Relaxed structures: In4Ga4As7Sb

A uniaxial stress strained In4Ga4As7Sb along [100]. Positive strain is tensile. Indices refer to the conventional cell of the ordered crystal (Amm2). On the tetragonal axes of the simpler crystal in which As and Sb aren't told apart, [100] is of the type <100>. The atoms and the rest of the lattice relaxed, so that the only stress is the imposed one.

In4Ga4As7Sb (Amm2), -0.8% uniaxial strain along [100], relaxed in PBEsol (VASP):
{"group": "Amm2", "cell": {"a": 4.163, "b": 8.381, "c": 23.866}, "sites": [["As", "2a", 0, 0, 0.0576], ["As", "2a", 0, 0, 0.3099], ["As", "2a", 0, 0, 0.8056], ["As", "4e", 0.5, 0.2447, 0.9402], ["As", "4e", 0.5, 0.245, 0.1947], ["Ga", "2b", 0.5, 0, 0.0003], ["Ga", "2b", 0.5, 0, 0.2532], ["Ga", "2b", 0.5, 0, 0.4929], ["Ga", "2b", 0.5, 0, 0.7488], ["In", "4d", 0, 0.2384, 0.1282], ["In", "4d", 0, 0.2453, 0.8736], ["Sb", "2a", 0, 0, 0.5581]]}

In4Ga4As7Sb (Amm2), -1.6% uniaxial strain along [100], relaxed in PBEsol (VASP):
{"group": "Amm2", "cell": {"a": 4.13, "b": 8.383, "c": 23.96}, "sites": [["As", "2a", 0, 0, 0.0578], ["As", "2a", 0, 0, 0.3101], ["As", "2a", 0, 0, 0.8058], ["As", "4e", 0.5, 0.2446, 0.9404], ["As", "4e", 0.5, 0.245, 0.1949], ["Ga", "2b", 0.5, 0, 0.0002], ["Ga", "2b", 0.5, 0, 0.253], ["Ga", "2b", 0.5, 0, 0.4927], ["Ga", "2b", 0.5, 0, 0.7487], ["In", "4d", 0, 0.2385, 0.128], ["In", "4d", 0, 0.2454, 0.8735], ["Sb", "2a", 0, 0, 0.5583]]}

In4Ga4As7Sb (Amm2), -2.4% uniaxial strain along [100], relaxed in PBEsol (VASP):
{"group": "Amm2", "cell": {"a": 4.096, "b": 8.385, "c": 24.052}, "sites": [["As", "2a", 0, 0, 0.058], ["As", "2a", 0, 0, 0.3102], ["As", "2a", 0, 0, 0.8059], ["As", "4e", 0.5, 0.2446, 0.9406], ["As", "4e", 0.5, 0.245, 0.195], ["Ga", "2b", 0.5, 0, 0.0001], ["Ga", "2b", 0.5, 0, 0.2529], ["Ga", "2b", 0.5, 0, 0.4925], ["Ga", "2b", 0.5, 0, 0.7486], ["In", "4d", 0, 0.2386, 0.1278], ["In", "4d", 0, 0.2454, 0.8733], ["Sb", "2a", 0, 0, 0.5584]]}

In4Ga4As7Sb (Amm2), -2.4% uniaxial strain along [100], other dimensions held, relaxed in PBEsol (VASP):
{"group": "Amm2", "cell": {"a": 4.096, "b": 8.375, "c": 23.78}, "sites": [["As", "2a", 0, 0, 0.0578], ["As", "2a", 0, 0, 0.3103], ["As", "2a", 0, 0, 0.8057], ["As", "4e", 0.5, 0.2445, 0.9406], ["As", "4e", 0.5, 0.2449, 0.1951], ["Ga", "2b", 0.5, 0, 0], ["Ga", "2b", 0.5, 0, 0.2531], ["Ga", "2b", 0.5, 0, 0.4925], ["Ga", "2b", 0.5, 0, 0.7484], ["In", "4d", 0, 0.2383, 0.1279], ["In", "4d", 0, 0.2451, 0.8733], ["Sb", "2a", 0, 0, 0.5585]]}
